Trigonal Cs6BiSbSe6 from first principles

This crystal was modelled from Cs3SbTe3 (R3m) by replacing 50% of the Sb by Bi in an ordered pattern, then replacing Te by Se.

How was it computed?
We optimised the atoms and lattice with plane-wave r2SCAN in VASP, keeping the symmetry. We then ran the hybrid HSE06 (VASP) on the result. For comparison we relaxed it with PBEsol (VASP) and the machine-learned potential PET-OMAD-S.

Computing times, on virtual CPUs of a shared AMD EPYC server
Method | k-points | One run
r2SCAN (VASP) | 3×3×3 | 4.5 min on 2 CPUs
PBEsol (VASP) | 3×3×3 | 2.9 min on 1 CPU
TASK (VASP) | 3×3×3 | 5.6 min on 1 CPU
mBJ (VASP) | 3×3×3 | 8.3 min on 1 CPU
HSE06 (VASP) | 2×2×2 | 2.7 min on 8 CPUs
PET-OMAD-S | n/a | under 1 s on 1 CPU
One run is the wall time to compute the 14-atom cell from scratch, at fixed geometry with those k-points, plus any analysis of its bands, orbitals and charges, which differs between methods. Semilocal runs correct the energies, forces and stresses of HSE06 (VASP) for a coarse k-mesh, and a single run's time leaves them out.

A machine-learned potential finds that this structure, once disturbed, distorts and gains at least 25 meV per atom. Spin-orbit coupling is left out of the properties listed below, though the crystal holds Bi and Sb. Optical values are for the mean permittivity over polarisations, from direct transitions, broadened by 0.1 eV or more, and lack excitons, local fields and phonons. They have a k-mesh of their own (4×4×4), which can leave them a few per cent off. For HSE06 they come from the transitions of r2SCAN, all moved by the difference between the direct gaps, which can jump by a few tenths of an eV where that gap changes its k-point or its bands. The onset of absorption is not the band gap. In tests on known crystals, it was typically 23% too low in PBEsol and 8% too low in r2SCAN, but 9% too high with the hybrid HSE06. In tests on transparent crystals, the index at 589 nm was typically 11% too high in PBEsol and 6% too high in r2SCAN, and 3 or 4% off with the hybrid HSE06. The HSE06 k-mesh is coarse, which can put its gap about 0.05 eV off.

Where are the atoms?
Trigonal, R3m (No. 160, hexagonal axes), with a = 11.727 Å, c = 14.835 Å
Bi 3a (0, 0, 0.8209)
Sb 3a (0, 0, 0.3170)
Se 9b (0.5469, 0.0937, 0.0818), 9b (0.2313, 0.1157, 0.2471)
Cs 9b (0.2892, 0.1446, 0.0028), 9b (0.1915, 0.3829, 0.1672)

What is known of its stability?
At 0 K, PBEsol finds no imaginary vibration at the zone centre.

What does the calculation predict?
Property | r2SCAN | HSE06 | PBEsol | PET-OMAD-S
Band gap (eV) | 1.99 | 2.46 | 1.58 | n/a
Formation energy (eV/atom) | −1.098 | n/a | −0.910 | −0.917
Volume per atom (Å³) | 42.07 | n/a | 39.67 | 39.25
Onset of strong absorption (10 per μm), in eV | 2.77 | 3.17 | 2.41 | n/a
Reflectance at 589 nm (%) | 17.5 | 15.1 | 23.7 | n/a
Refractive index at 589 nm | 2.44 | 2.27 | 2.89 | n/a

In r2SCAN the gap is indirect; the valence edge is mainly Se p.